Relaxed structures: WGeSi

A uniaxial stress strained WGeSi along [010]. Positive strain is tensile. Indices refer to the conventional cell of the ordered crystal (Cm). On the tetragonal axes of the simpler crystal in which Si and Ge aren't told apart, [010] is of the type <110>. The atoms and the rest of the lattice relaxed, so that the only stress is the imposed one.

WGeSi (Cm), relaxed in r2SCAN (VASP):
{"group": "Cm", "cell": {"a": 12.228, "b": 4.624, "c": 4.613, "beta": 100.7}, "sites": [["Ge", "2a", 0.2195, 0, 0.1129], ["Ge", "2a", 0.279, 0.5, 0.886], ["Ge", "2a", 0.4466, 0, 0.2215], ["Si", "2a", 0.0547, 0.5, 0.7817], ["Si", "2a", 0.1099, 0, 0.549], ["Si", "2a", 0.3892, 0.5, 0.4532], ["W", "2a", 0.0009, 0, 0.9945], ["W", "2a", 0.1658, 0.5, 0.3393], ["W", "2a", 0.3344, 0, 0.6619]]}

WGeSi (Cm), +1% uniaxial strain along [010], relaxed in r2SCAN (VASP):
{"group": "Cm", "cell": {"a": 12.212, "b": 4.67, "c": 4.606, "beta": 100.66}, "sites": [["Ge", "2a", 0.2195, 0, 0.1129], ["Ge", "2a", 0.279, 0.5, 0.886], ["Ge", "2a", 0.4466, 0, 0.2213], ["Si", "2a", 0.0547, 0.5, 0.7819], ["Si", "2a", 0.1099, 0, 0.5489], ["Si", "2a", 0.3891, 0.5, 0.4531], ["W", "2a", 0.0008, 0, 0.9948], ["W", "2a", 0.1659, 0.5, 0.3389], ["W", "2a", 0.3343, 0, 0.6622]]}

WGeSi (Cm), +1% uniaxial strain along [010], relaxed in PBEsol (GPAW):
{"group": "Cm", "cell": {"a": 12.198, "b": 4.652, "c": 4.61, "beta": 100.97}, "sites": [["Ge", "2a", 0.0537, 0.5, 0.7782], ["Ge", "2a", 0.2211, 0, 0.1133], ["Ge", "2a", 0.2803, 0.5, 0.8877], ["Si", "2a", 0.1108, 0, 0.5478], ["Si", "2a", 0.3902, 0.5, 0.4504], ["Si", "2a", 0.4451, 0, 0.2186], ["W", "2a", 0.1657, 0.5, 0.3378], ["W", "2a", 0.334, 0, 0.6611], ["W", "2a", 0.4992, 0.5, 0.0051]]}

WGeSi (Cm), +2% uniaxial strain along [010], relaxed in r2SCAN (VASP):
{"group": "Cm", "cell": {"a": 12.198, "b": 4.717, "c": 4.599, "beta": 100.63}, "sites": [["Ge", "2a", 0.2195, 0, 0.1129], ["Ge", "2a", 0.2791, 0.5, 0.886], ["Ge", "2a", 0.4466, 0, 0.2211], ["Si", "2a", 0.0547, 0.5, 0.7821], ["Si", "2a", 0.1099, 0, 0.5488], ["Si", "2a", 0.3891, 0.5, 0.453], ["W", "2a", 0.0008, 0, 0.9951], ["W", "2a", 0.166, 0.5, 0.3385], ["W", "2a", 0.3343, 0, 0.6624]]}

WGeSi (Cm), +2% uniaxial strain along [010], relaxed in PBEsol (GPAW):
{"group": "Cm", "cell": {"a": 12.182, "b": 4.698, "c": 4.603, "beta": 100.93}, "sites": [["Ge", "2a", 0.0536, 0.5, 0.7784], ["Ge", "2a", 0.2211, 0, 0.1133], ["Ge", "2a", 0.2803, 0.5, 0.8877], ["Si", "2a", 0.1108, 0, 0.5479], ["Si", "2a", 0.3901, 0.5, 0.4505], ["Si", "2a", 0.4451, 0, 0.2184], ["W", "2a", 0.1658, 0.5, 0.3376], ["W", "2a", 0.3339, 0, 0.6615], ["W", "2a", 0.4993, 0.5, 0.0048]]}

WGeSi (Cm), +3% uniaxial strain along [010], relaxed in r2SCAN (VASP):
{"group": "Cm", "cell": {"a": 12.184, "b": 4.763, "c": 4.593, "beta": 100.61}, "sites": [["Ge", "2a", 0.2195, 0, 0.1129], ["Ge", "2a", 0.2791, 0.5, 0.886], ["Ge", "2a", 0.4466, 0, 0.221], ["Si", "2a", 0.0547, 0.5, 0.7823], ["Si", "2a", 0.11, 0, 0.5487], ["Si", "2a", 0.3891, 0.5, 0.453], ["W", "2a", 0.0007, 0, 0.9954], ["W", "2a", 0.1661, 0.5, 0.3382], ["W", "2a", 0.3342, 0, 0.6626]]}

WGeSi (Cm), +3% uniaxial strain along [010], relaxed in PBEsol (GPAW):
{"group": "Cm", "cell": {"a": 12.168, "b": 4.744, "c": 4.597, "beta": 100.89}, "sites": [["Ge", "2a", 0.0536, 0.5, 0.7785], ["Ge", "2a", 0.2211, 0, 0.1133], ["Ge", "2a", 0.2803, 0.5, 0.8877], ["Si", "2a", 0.1108, 0, 0.5479], ["Si", "2a", 0.3901, 0.5, 0.4506], ["Si", "2a", 0.4451, 0, 0.2183], ["W", "2a", 0.1658, 0.5, 0.3373], ["W", "2a", 0.3339, 0, 0.6619], ["W", "2a", 0.4993, 0.5, 0.0045]]}

WGeSi (Cm), +3% uniaxial strain along [010], other dimensions held, relaxed in r2SCAN (VASP):
{"group": "Cm", "cell": {"a": 12.228, "b": 4.763, "c": 4.613, "beta": 100.7}, "sites": [["Ge", "2a", 0.2194, 0, 0.1131], ["Ge", "2a", 0.2791, 0.5, 0.8857], ["Ge", "2a", 0.4467, 0, 0.2209], ["Si", "2a", 0.0546, 0.5, 0.7825], ["Si", "2a", 0.11, 0, 0.5484], ["Si", "2a", 0.389, 0.5, 0.4534], ["W", "2a", 0.0008, 0, 0.9952], ["W", "2a", 0.166, 0.5, 0.3383], ["W", "2a", 0.3343, 0, 0.6625]]}

WGeSi (Cm), +3% uniaxial strain along [010], other dimensions held, relaxed in PBEsol (GPAW):
{"group": "Cm", "cell": {"a": 12.215, "b": 4.744, "c": 4.618, "beta": 101.02}, "sites": [["Ge", "2a", 0.0536, 0.5, 0.7786], ["Ge", "2a", 0.221, 0, 0.1135], ["Ge", "2a", 0.2803, 0.5, 0.8875], ["Si", "2a", 0.1109, 0, 0.5475], ["Si", "2a", 0.39, 0.5, 0.4509], ["Si", "2a", 0.4452, 0, 0.218], ["W", "2a", 0.1658, 0.5, 0.3375], ["W", "2a", 0.3339, 0, 0.6617], ["W", "2a", 0.4993, 0.5, 0.0047]]}
